Computed properties of Ag4Pb2SiGeS8 (C2)

Ag4Pb2SiGeS8 was built from Ag2PbGeS4 (I-4; itself made from CuGaS2 by substitution) by rearranging the Ge and Ag atoms into a pattern of space group Aem2, then replacing 50% of the Ge by Si in an ordered pattern.

Method
The geometry is from PBEsol (VASP, 500 eV cutoff) under symmetry constraints. Values from the machine-learned potential MACE-MPA-0 follow a separate relaxation.

Computing times, on virtual CPUs of a shared server
Method | k-points | One run
PBEsol (VASP) | 5×5×4 | 3 min on 6 CPUs
r2SCAN (VASP) | 5×5×4 | 2.6 min on 16 CPUs
MACE-MPA-0 | n/a | under 1 s on 1 CPU
One run is the wall time to compute the 16-atom cell from scratch, at fixed geometry with those k-points, plus any analysis of its bands, orbitals and charges, which differs between methods.

The density of states is a broadened average over interpolated bands, and can be 20% or more from the value at the Fermi level itself. The formation energy's elemental references include the S8 molecule.

Structure
data_Ag4Pb2SiGeS8
_symmetry_space_group_name_H-M 'C2'
_symmetry_Int_Tables_number 5
_cell_length_a 7.405
_cell_length_b 14.201
_cell_length_c 7.048
_cell_angle_alpha 90
_cell_angle_beta 90.09
_cell_angle_gamma 90
loop_
_atom_site_label
_atom_site_fract_x
_atom_site_fract_y
_atom_site_fract_z
S1 0.0026 0.6098 0.2606
S2 0.0058 0.1127 0.7279
S3 0.2502 0.3508 0.517
S4 0.2391 0.4453 0.0164
Si1 0 0.5361 0
Ag1 0 0.9689 0.5
Ag2 0.2512 0.2219 0.2994
Ge1 0 0.037 0
Ag3 0 0.4698 0.5
Pb1 0.248 0.7537 0.1679

Properties
Method | Formation energy (eV/atom) | Volume per atom (Å³) | Density of states within 0.4 eV of E_F (states/eV per atom)
PBEsol | −0.250 | 23.16 | 0.11
MACE-MPA-0 | −0.257 | 25.09 | n/a

It has no band gap in PBEsol, and the states at the Fermi level are mainly S p and Ag d.

Stability
At 0 K, MACE-MPA-0 finds almost no stiffness against one strain.